Relaxed structures: LiTiPtIn

In LiTiPtIn, every In atom was replaced by Al or Tl. Each began in the structure of LiTiPtIn, and the atoms and the lattice relaxed within its symmetry.

LiTiPtIn (F-43m), relaxed in PBEsol (VASP):
{"group": "F-43m", "cell": {"a": 6.289}, "sites": [["In", "4d", 0.25, 0.25, 0.75], ["Li", "4a", 0, 0, 0], ["Pt", "4b", 0, 0, 0.5], ["Ti", "4c", 0.25, 0.25, 0.25]]}

LiTiPtIn (F-43m), relaxed in LDA (Quantum ESPRESSO):
{"group": "F-43m", "cell": {"a": 6.225}, "sites": [["In", "4d", 0.25, 0.25, 0.75], ["Li", "4a", 0, 0, 0], ["Pt", "4b", 0, 0, 0.5], ["Ti", "4c", 0.25, 0.25, 0.25]]}

LiTiPtAl (F-43m), relaxed in PBEsol (VASP):
{"group": "F-43m", "cell": {"a": 6.08}, "sites": [["Al", "4d", 0.25, 0.25, 0.75], ["Li", "4a", 0, 0, 0], ["Pt", "4b", 0, 0, 0.5], ["Ti", "4c", 0.25, 0.25, 0.25]]}

LiTiPtAl (F-43m), relaxed in LDA (Quantum ESPRESSO):
{"group": "F-43m", "cell": {"a": 6.026}, "sites": [["Al", "4d", 0.25, 0.25, 0.75], ["Li", "4a", 0, 0, 0], ["Pt", "4b", 0, 0, 0.5], ["Ti", "4c", 0.25, 0.25, 0.25]]}

LiTiPtTl (F-43m), relaxed in PBEsol (VASP):
{"group": "F-43m", "cell": {"a": 6.348}, "sites": [["Li", "4a", 0, 0, 0], ["Pt", "4b", 0, 0, 0.5], ["Ti", "4c", 0.25, 0.25, 0.25], ["Tl", "4d", 0.25, 0.25, 0.75]]}

LiTiPtTl (F-43m), relaxed in LDA (Quantum ESPRESSO):
{"group": "F-43m", "cell": {"a": 6.288}, "sites": [["Li", "4a", 0, 0, 0], ["Pt", "4b", 0, 0, 0.5], ["Ti", "4c", 0.25, 0.25, 0.25], ["Tl", "4d", 0.25, 0.25, 0.75]]}

LiTiPtAl (F-43m), held on the lattice of LiTiPtIn, relaxed in r2SCAN (VASP):
{"group": "F-43m", "cell": {"a": 6.33}, "sites": [["Al", "4d", 0.25, 0.25, 0.75], ["Li", "4a", 0, 0, 0], ["Pt", "4b", 0, 0, 0.5], ["Ti", "4c", 0.25, 0.25, 0.25]]}

LiTiPtAl (F-43m), held on the lattice of LiTiPtIn, relaxed in PBEsol (VASP):
{"group": "F-43m", "cell": {"a": 6.289}, "sites": [["Al", "4d", 0.25, 0.25, 0.75], ["Li", "4a", 0, 0, 0], ["Pt", "4b", 0, 0, 0.5], ["Ti", "4c", 0.25, 0.25, 0.25]]}

LiTiPtAl (F-43m), held on the lattice of LiTiPtIn, relaxed in LDA (Quantum ESPRESSO):
{"group": "F-43m", "cell": {"a": 6.225}, "sites": [["Al", "4d", 0.25, 0.25, 0.75], ["Li", "4a", 0, 0, 0], ["Pt", "4b", 0, 0, 0.5], ["Ti", "4c", 0.25, 0.25, 0.25]]}
